Orthorhombic Cu3W13 from first principles

This crystal was built from Ti3Mo13 (Amm2) by replacing Ti by Cu, then replacing Mo by W.

We optimised the atoms and lattice with plane-wave r2SCAN in our DFT code, keeping the symmetry. For comparison we relaxed it with the hybrid HSE06 (our DFT code) and PBEsol (our DFT code).

Computing times, on virtual CPUs of a shared AMD EPYC server
Method | k-points | One run
r2SCAN (our DFT code) | 5×5×5 | 2.5 min on 1 CPU
r2SCAN (VASP) | 5×5×5 | not given
PBEsol (our DFT code) | 5×5×5 | 92 s on 1 CPU
TM (VASP) | 5×5×5 | not given
r2SCAN+SOC (our DFT code) | 5×5×5 | 2.1 min on 4 CPUs
HISS (our DFT code) | 5×5×5 | 99 s on 8 CPUs
HSE06 (our DFT code) | 5×5×5 | 92 s on 8 CPUs
One run is the wall time to compute the 16-atom cell from scratch, at fixed geometry with those k-points, plus any analysis of its bands, orbitals and charges, which differs between methods.

HSE06 tends to make a metal's bands too wide and its moments too large, so a GGA is often nearer to measurement. The density of states is a broadened average over interpolated bands, and can be 20% or more from the value at the Fermi level itself.

The crystal is orthorhombic (Amm2). Its primitive cell in POSCAR format:
Cu3W13
1.0
6.3272 0 0
0 4.4006 -4.3922
0 4.4006 4.3922
Cu W
3 13
Direct
0 0.9814 0.9814
0.2475 0.7492 0.7492
0.7525 0.7492 0.7492
0 0.5001 0.5001
0.5 0.9959 0.9959
0.5 0.4994 0.4994
0.2476 0.2442 0.2442
0.7524 0.2442 0.2442
0 0.9999 0.4967
0 0.4967 0.9999
0.5 0.995 0.501
0.5 0.501 0.995
0.2495 0.2469 0.746
0.7505 0.746 0.2469
0.7505 0.2469 0.746
0.2495 0.746 0.2469

Property | Method and value
Formation energy (eV/atom) | r2SCAN gives 0.276, HSE06 gives 0.324, PBEsol gives 0.256
Volume per atom (Å³) | r2SCAN gives 15.29, HSE06 gives 15.27, PBEsol gives 15.08
Density of states within 0.4 eV of E_F (states/eV per atom) | r2SCAN gives 0.66, HSE06 gives 0.50, PBEsol gives 0.72

It has no band gap in r2SCAN, and the states at the Fermi level are mainly W d. It has none in HISS or HSE06 either.

At 0 K, the machine-learned potential PET-MAD-S 1.6 finds no imaginary vibration at the zone centre. In r2SCAN it is unstable against its elements.